Relaxed structures: CaLa2S4

Biaxial strain was applied to CaLa2S4 in the (001) plane. Positive strain is tensile. The atoms and the rest of the lattice relaxed, so that the only stress is the imposed one.

CaLa2S4 (I-42d), relaxed in PBEsol:
{"group": "I-42d", "cell": {"a": 8.547, "c": 8.593}, "sites": [["Ca", "4a", 0, 0, 0], ["La", "8d", 0.1294, 0.75, 0.625], ["S", "16e", 0.0746, 0.6775, 0.9494]]}

CaLa2S4 (I-42d), -2% biaxial strain in the (001) plane, relaxed in PBEsol:
{"group": "I-42d", "cell": {"a": 8.376, "c": 8.713}, "sites": [["Ca", "4a", 0, 0, 0], ["La", "8d", 0.1267, 0.75, 0.625], ["S", "16e", 0.0761, 0.6788, 0.9501]]}

CaLa2S4 (I-42d), -1% biaxial strain in the (001) plane, relaxed in PBEsol:
{"group": "I-42d", "cell": {"a": 8.461, "c": 8.652}, "sites": [["Ca", "4a", 0, 0, 0], ["La", "8d", 0.1279, 0.75, 0.625], ["S", "16e", 0.0753, 0.6781, 0.9498]]}

CaLa2S4 (I-42d), +1% biaxial strain in the (001) plane, relaxed in PBEsol:
{"group": "I-42d", "cell": {"a": 8.632, "c": 8.537}, "sites": [["Ca", "4a", 0, 0, 0], ["La", "8d", 0.1311, 0.75, 0.625], ["S", "16e", 0.0739, 0.6769, 0.9491]]}

CaLa2S4 (I-42d), +2% biaxial strain in the (001) plane, relaxed in PBEsol:
{"group": "I-42d", "cell": {"a": 8.718, "c": 8.483}, "sites": [["Ca", "4a", 0, 0, 0], ["La", "8d", 0.1331, 0.75, 0.625], ["S", "16e", 0.0731, 0.6764, 0.9487]]}

CaLa2S4 (I-42d), +2% biaxial strain in the (001) plane, relaxed in r2SCAN:
{"group": "I-42d", "cell": {"a": 8.86, "c": 8.645}, "sites": [["Ca", "4a", 0, 0, 0], ["La", "8d", 0.1365, 0.75, 0.625], ["S", "16e", 0.0701, 0.6814, 0.9447]]}

CaLa2S4 (I-42d), +2% biaxial strain in the (001) plane, other dimensions held, relaxed in PBEsol:
{"group": "I-42d", "cell": {"a": 8.718, "c": 8.594}, "sites": [["Ca", "4a", 0, 0, 0], ["La", "8d", 0.1327, 0.75, 0.625], ["S", "16e", 0.073, 0.6779, 0.9474]]}
